Tetragonal SnSiP2 from first principles

SnSiP2 was modelled from ZnSiP2 (I-42d) by replacing Zn by Sn.

r2SCAN: meta-GGA DFT (our DFT code), gave the structure
HSE06: hybrid DFT (our DFT code), relaxed for itself
PBEsol: plane-wave DFT (our DFT code), relaxed for itself

Computing times, on virtual CPUs of a shared AMD EPYC server
Method | k-points | One run
r2SCAN (our DFT code) | 10×10×10 | 3.4 min on 1 CPU
PBEsol (our DFT code) | 10×10×10 | 2.5 min on 1 CPU
r2SCAN+SOC (our DFT code) | 10×10×10 | 81 s on 6 CPUs
HSE06 (our DFT code) | 10×10×10 | 3.7 min on 16 CPUs
HSE03 (our DFT code) | 10×10×10 | 3.6 min on 16 CPUs
One run is the wall time to compute the 8-atom cell from scratch, at fixed geometry with those k-points, plus any analysis of its bands, orbitals and charges, which differs between methods.

The cell's proportions changed by 68% as it relaxed. A machine-learned potential finds that this structure, once disturbed, distorts and gains at least 59 meV per atom. The formation energy's elemental references include orthorhombic P. HSE06 tends to make a metal's bands too wide and its moments too large, so a GGA is often nearer to measurement. The density of states is a broadened average over interpolated bands, and can be 20% or more from the value at the Fermi level itself.

The crystal is tetragonal (I-42d). Its primitive cell in fractional coordinates:
a, b, c = 6.149, 6.149, 6.149 Å; α, β, γ = 115.57°, 115.57°, 97.86°
Si 0.25 0.75 0.5
Si 0.5 0.5 0
P 0.5531 0.625 0.4281
P 0.375 0.8031 0.9281
P 0.1969 0.125 0.5719
P 0.875 0.4469 0.0719
Sn 0.75 0.25 0.5
Sn 0 0 0

Property | Method and value
Formation energy (eV/atom) | r2SCAN gives 0.055, HSE06 gives 0.071, PBEsol gives 0.008
Volume per atom (Å³) | r2SCAN gives 21.70, HSE06 gives 21.39, PBEsol gives 20.68
Density of states at E_F (states/eV per atom) | r2SCAN gives 0.12, HSE06 gives 0.04, PBEsol gives 0.13
Highest phonon at Γ (cm⁻¹) | r2SCAN gives 482, PBEsol gives 483

It has no band gap in r2SCAN, and the states at the Fermi level are mainly P p and Sn p. It has none in HSE06 or HSE03 either. VdW-DF2 in the program VASP disagrees on the volume per atom, giving 24.64 Å³. Local-orbital vdW-DF in the program SIESTA disagrees on the volume per atom, giving 23.98 Å³.

At 0 K, r2SCAN finds no imaginary vibration at the zone centre, though local-orbital vdW-DF in the program SIESTA finds it unstable against strain. In r2SCAN it is unstable against its elements.